Relaxed structures: Ti15Te11Br

A second Br atom was put on Te sites at different distances from the first, in Br-doped Ti5Te4. All runs used one cell of 27 atoms, in which the atoms and the lattice relaxed.

Ti15Te11Br (Cm), relaxed in r2SCAN:
{"group": "Cm", "cell": {"a": 14.367, "b": 11.213, "c": 10.128, "beta": 134.78}, "sites": [["Br", "2a", 0.0993, 0.5, 0.2036], ["Te", "2a", 0.0578, 0, 0.7848], ["Te", "2a", 0.2744, 0, 0.6615], ["Te", "2a", 0.3944, 0, 0.3389], ["Te", "4b", 0.056, 0.3339, 0.7824], ["Te", "4b", 0.1119, 0.1679, 0.2185], ["Te", "4b", 0.2743, 0.3329, 0.6605], ["Te", "4b", 0.3922, 0.3353, 0.3403], ["Ti", "2a", 0.0197, 0, 0.3075], ["Ti", "2a", 0.1477, 0.5, 0.6913], ["Ti", "2a", 0.2092, 0.5, 0.0656], ["Ti", "2a", 0.3344, 0, 0.0005], ["Ti", "2a", 0.4547, 0.5, 0.9351], ["Ti", "4b", 0.0184, 0.3302, 0.3079], ["Ti", "4b", 0.1477, 0.1669, 0.6919], ["Ti", "4b", 0.2144, 0.1679, 0.0667], ["Ti", "4b", 0.3339, 0.3345, 0.0009], ["Ti", "4b", 0.4553, 0.1643, 0.9367]]}

Ti15Te11Br (Cm), relaxed in PBEsol:
{"group": "Cm", "cell": {"a": 14.208, "b": 10.923, "c": 10.02, "beta": 134.82}, "sites": [["Br", "2a", 0.1008, 0.5, 0.2081], ["Te", "2a", 0.054, 0, 0.7771], ["Te", "2a", 0.2779, 0, 0.662], ["Te", "2a", 0.3895, 0, 0.3383], ["Te", "4b", 0.0529, 0.3341, 0.7755], ["Te", "4b", 0.1153, 0.1679, 0.226], ["Te", "4b", 0.2784, 0.333, 0.6614], ["Te", "4b", 0.3895, 0.3344, 0.3396], ["Ti", "2a", 0.0212, 0, 0.3132], ["Ti", "2a", 0.1464, 0.5, 0.6854], ["Ti", "2a", 0.2045, 0.5, 0.0637], ["Ti", "2a", 0.334, 0, 0.0007], ["Ti", "2a", 0.4596, 0.5, 0.9389], ["Ti", "4b", 0.02, 0.3334, 0.3122], ["Ti", "4b", 0.1468, 0.167, 0.6876], ["Ti", "4b", 0.2091, 0.1677, 0.0632], ["Ti", "4b", 0.3338, 0.3342, 0.0006], ["Ti", "4b", 0.4602, 0.1643, 0.9401]]}

Ti15Te10Br2 (Cm), close pair, relaxed in r2SCAN:
{"group": "Cm", "cell": {"a": 14.308, "b": 11.127, "c": 10.049, "beta": 134.49}, "sites": [["Br", "4b", 0.2674, 0.3357, 0.2058], ["Te", "2a", 0.0569, 0, 0.3422], ["Te", "2a", 0.2234, 0.5, 0.7822], ["Te", "2a", 0.279, 0, 0.2195], ["Te", "2a", 0.443, 0.5, 0.6591], ["Te", "4b", 0.0591, 0.3319, 0.341], ["Te", "4b", 0.225, 0.1673, 0.7843], ["Te", "4b", 0.4427, 0.1664, 0.6598], ["Ti", "2a", 0.0009, 0, 0.0016], ["Ti", "2a", 0.1235, 0.5, 0.9386], ["Ti", "2a", 0.1853, 0.5, 0.3096], ["Ti", "2a", 0.3139, 0, 0.6885], ["Ti", "2a", 0.3821, 0, 0.0678], ["Ti", "4b", 0.0016, 0.3325, 0.0015], ["Ti", "4b", 0.1233, 0.1694, 0.9378], ["Ti", "4b", 0.1858, 0.1644, 0.31], ["Ti", "4b", 0.3141, 0.3336, 0.688], ["Ti", "4b", 0.3772, 0.3343, 0.0672]]}

Ti15Te10Br2 (Cm), close pair, relaxed in PBEsol:
{"group": "Cm", "cell": {"a": 14.151, "b": 10.856, "c": 9.95, "beta": 134.57}, "sites": [["Br", "4b", 0.2312, 0.1647, 0.7897], ["Te", "2a", 0.0532, 0, 0.34], ["Te", "2a", 0.2176, 0.5, 0.7729], ["Te", "2a", 0.2794, 0, 0.2238], ["Te", "2a", 0.4443, 0.5, 0.6583], ["Te", "4b", 0.054, 0.3336, 0.3396], ["Te", "4b", 0.2785, 0.3325, 0.2226], ["Te", "4b", 0.4442, 0.1675, 0.6593], ["Ti", "2a", 0.1236, 0.5, 0.9359], ["Ti", "2a", 0.1859, 0.5, 0.3131], ["Ti", "2a", 0.3136, 0, 0.6882], ["Ti", "2a", 0.3717, 0, 0.0579], ["Ti", "2a", 0.4992, 0.5, 0.9989], ["Ti", "4b", 0.1281, 0.1658, 0.9349], ["Ti", "4b", 0.1862, 0.1663, 0.3151], ["Ti", "4b", 0.3129, 0.3327, 0.6871], ["Ti", "4b", 0.3719, 0.3307, 0.0585], ["Ti", "4b", 0.4989, 0.1673, 0.9987]]}

Ti15Te10Br2 (P-1), far pair, relaxed in r2SCAN:
{"group": "P-1", "cell": {"a": 9.063, "b": 9.067, "c": 9.076, "alpha": 112.54, "beta": 111.61, "gamma": 104.33}, "sites": [["Br", "2i", 0.0987, 0.7726, 0.2059], ["Te", "2i", 0.1074, 0.8856, 0.6606], ["Te", "2i", 0.2194, 0.5568, 0.7803], ["Te", "2i", 0.226, 0.4515, 0.3401], ["Te", "2i", 0.4419, 0.1054, 0.2165], ["Te", "2i", 0.4455, 0.2188, 0.6591], ["Ti", "1e", 0.5, 0.5, 0], ["Ti", "2i", 0.1173, 0.8101, 0.9365], ["Ti", "2i", 0.1503, 0.2095, 0.688], ["Ti", "2i", 0.1672, 0.1687, 0.0002], ["Ti", "2i", 0.1877, 0.1274, 0.3105], ["Ti", "2i", 0.203, 0.5202, 0.0625], ["Ti", "2i", 0.4555, 0.1489, 0.9346], ["Ti", "2i", 0.4799, 0.5433, 0.6901]]}

Ti15Te10Br2 (P-1), far pair, relaxed in PBEsol:
{"group": "P-1", "cell": {"a": 8.919, "b": 8.92, "c": 8.928, "alpha": 112.12, "beta": 111.26, "gamma": 105.06}, "sites": [["Br", "2i", 0.0993, 0.774, 0.2084], ["Te", "2i", 0.112, 0.8815, 0.6608], ["Te", "2i", 0.2165, 0.5531, 0.7737], ["Te", "2i", 0.223, 0.4524, 0.34], ["Te", "2i", 0.4456, 0.1096, 0.2243], ["Te", "2i", 0.4467, 0.2154, 0.6593], ["Ti", "1e", 0.5, 0.5, 0], ["Ti", "2i", 0.1228, 0.8095, 0.9395], ["Ti", "2i", 0.1463, 0.2045, 0.6848], ["Ti", "2i", 0.1674, 0.1679, 0], ["Ti", "2i", 0.1851, 0.1254, 0.3123], ["Ti", "2i", 0.2003, 0.523, 0.0613], ["Ti", "2i", 0.4603, 0.1471, 0.9382], ["Ti", "2i", 0.4792, 0.5401, 0.6865]]}
